Relaxed structures: Rb4AuBr2Cl

In Rb4AuBr2Cl, a fraction x of the Rb atoms was replaced by K. Every composition used one cell of 8 atoms with 4 of these sites, and the atoms and the lattice relaxed.

Rb4AuBr2Cl (P2/m), relaxed in PBEsol (VASP):
{"group": "P2/m", "cell": {"a": 8.295, "b": 4.783, "c": 8.329, "beta": 109.34}, "sites": [["Au", "1a", 0, 0, 0], ["Br", "1e", 0.5, 0.5, 0], ["Br", "1g", 0.5, 0, 0.5], ["Cl", "1f", 0, 0.5, 0.5], ["Rb", "2m", 0.2428, 0, 0.7417], ["Rb", "2n", 0.2476, 0.5, 0.2559]]}

Rb4AuBr2Cl (P2/m), relaxed in LDA (SIESTA):
{"group": "P2/m", "cell": {"a": 8.073, "b": 4.631, "c": 8.107, "beta": 109.16}, "sites": [["Au", "1a", 0, 0, 0], ["Br", "1e", 0.5, 0.5, 0], ["Br", "1g", 0.5, 0, 0.5], ["Cl", "1f", 0, 0.5, 0.5], ["Rb", "2m", 0.2417, 0, 0.7416], ["Rb", "2n", 0.2464, 0.5, 0.2551]]}

KRb3AuBr2Cl (Pm), relaxed in PBEsol (VASP):
{"group": "Pm", "cell": {"a": 8.21, "b": 4.735, "c": 8.248, "beta": 109.28}, "sites": [["Au", "1a", 0.0039, 0, 0.9969], ["Br", "1a", 0.4964, 0, 0.504], ["Br", "1b", 0.4918, 0.5, 0.9925], ["Cl", "1b", 0.0069, 0.5, 0.5072], ["K", "1a", 0.2442, 0, 0.7405], ["Rb", "1a", 0.7565, 0, 0.2578], ["Rb", "1b", 0.2469, 0.5, 0.2563], ["Rb", "1b", 0.7533, 0.5, 0.7449]]}

Rb2K2AuBr2Cl (P2/m), relaxed in PBEsol (VASP):
{"group": "P2/m", "cell": {"a": 8.145, "b": 4.682, "c": 8.183, "beta": 109.41}, "sites": [["Au", "1a", 0, 0, 0], ["Br", "1e", 0.5, 0.5, 0], ["Br", "1g", 0.5, 0, 0.5], ["Cl", "1f", 0, 0.5, 0.5], ["K", "2n", 0.2507, 0.5, 0.2577], ["Rb", "2m", 0.2414, 0, 0.7416]]}

Rb2K2AuBr2Cl (P2/m), relaxed in LDA (SIESTA):
{"group": "P2/m", "cell": {"a": 7.935, "b": 4.528, "c": 7.966, "beta": 109.13}, "sites": [["Au", "1a", 0, 0, 0], ["Br", "1e", 0.5, 0.5, 0], ["Br", "1g", 0.5, 0, 0.5], ["Cl", "1f", 0, 0.5, 0.5], ["K", "2n", 0.2499, 0.5, 0.2574], ["Rb", "2m", 0.2405, 0, 0.7413]]}

K3RbAuBr2Cl (Pm), relaxed in PBEsol (VASP):
{"group": "Pm", "cell": {"a": 8.043, "b": 4.625, "c": 8.087, "beta": 109.35}, "sites": [["Au", "1a", 0.0041, 0, 0.9969], ["Br", "1a", 0.4966, 0, 0.5038], ["Br", "1b", 0.4911, 0.5, 0.9922], ["Cl", "1b", 0.0073, 0.5, 0.5077], ["K", "1a", 0.2426, 0, 0.7401], ["K", "1b", 0.2499, 0.5, 0.2585], ["K", "1b", 0.7505, 0.5, 0.7431], ["Rb", "1a", 0.7579, 0, 0.2577]]}

K4AuBr2Cl (P2/m), relaxed in PBEsol (VASP):
{"group": "P2/m", "cell": {"a": 7.948, "b": 4.579, "c": 7.997, "beta": 109.31}, "sites": [["Au", "1a", 0, 0, 0], ["Br", "1e", 0.5, 0.5, 0], ["Br", "1g", 0.5, 0, 0.5], ["Cl", "1f", 0, 0.5, 0.5], ["K", "2m", 0.2433, 0, 0.7407], ["K", "2n", 0.2489, 0.5, 0.2575]]}

K4AuBr2Cl (P2/m), relaxed in LDA (SIESTA):
{"group": "P2/m", "cell": {"a": 7.745, "b": 4.424, "c": 7.782, "beta": 109.03}, "sites": [["Au", "1a", 0, 0, 0], ["Br", "1e", 0.5, 0.5, 0], ["Br", "1g", 0.5, 0, 0.5], ["Cl", "1f", 0, 0.5, 0.5], ["K", "2m", 0.2426, 0, 0.74], ["K", "2n", 0.2486, 0.5, 0.2572]]}
